Computed properties of Ga2Al4AsSb5 (P3m1)

The starting structure is that of AlSb (F-43m), with 1/6 of the Sb replaced by As and 1/3 of the Al replaced by Ga in one ordered arrangement.

We optimised the atoms and lattice with plane-wave r2SCAN in VASP, keeping the symmetry. For comparison we relaxed it with the hybrid HSE06 (VASP) and PBEsol (VASP).

Computing times, on virtual CPUs of a shared Intel Xeon server
Method | k-points | One run
r2SCAN (VASP) | 6×6×1 | not given
r2SCAN (GPAW) | 6×6×1 | 4.3 min on 8 CPUs
PBEsol (VASP) | 6×6×1 | not given
r2SCAN+D3(BJ) (GPAW) | 6×6×1 | 3.3 min on 4 CPUs
M08-SO (VASP) | 4×4×1 | not given
HSE06 (VASP) | 4×4×1 | not given
One run is the wall time to compute the 12-atom cell from scratch, at fixed geometry with those k-points, plus any analysis of its bands, orbitals and charges, which differs between methods. Semilocal runs correct the energies, forces and stresses of HSE06 (VASP) for a coarse k-mesh, and a single run's time leaves them out.

Spin-orbit coupling is left out of the properties listed below, though the crystal holds Sb. The HSE06 k-mesh is coarse, which can put its gap about 0.1 eV off.

The crystal is trigonal (P3m1). Its primitive cell in extended XYZ format, in Å:
12
Lattice="4.306 0 0 -2.153 3.7291 0 0 0 21.0547" pbc="T T T"
Al 0 0 21.013
Al 0 2.486 3.555
Al 0 0 10.694
Al 0 2.486 13.867
Ga 2.153 1.243 7.122
Ga 2.153 1.243 17.441
As 0 2.486 11.396
Sb 0 2.486 0.881
Sb 2.153 1.243 4.47
Sb 0 0 8.022
Sb 2.153 1.243 14.789
Sb 0 0 18.343

At 0 K, PBEsol finds no imaginary vibration at the zone centre.

Property | r2SCAN | HSE06 | PBEsol
Band gap (eV) | 0.60 | 0.90 | 0.21
Formation energy (eV/atom) | −0.282 | −0.308 | −0.142
Volume per atom (Å³) | 28.17 | 28.09 | 27.97
Bulk modulus (GPa) | 58 | n/a | 56

In r2SCAN the gap is direct; the valence edge is mainly Sb p. M08-SO typically makes a semiconductor's gap 1.7 eV too wide. The hybrid M08-SO in the program VASP disagrees on the band gap, giving 2.72 eV. GAM in the program VASP disagrees on the formation energy, giving 0.182 eV/atom.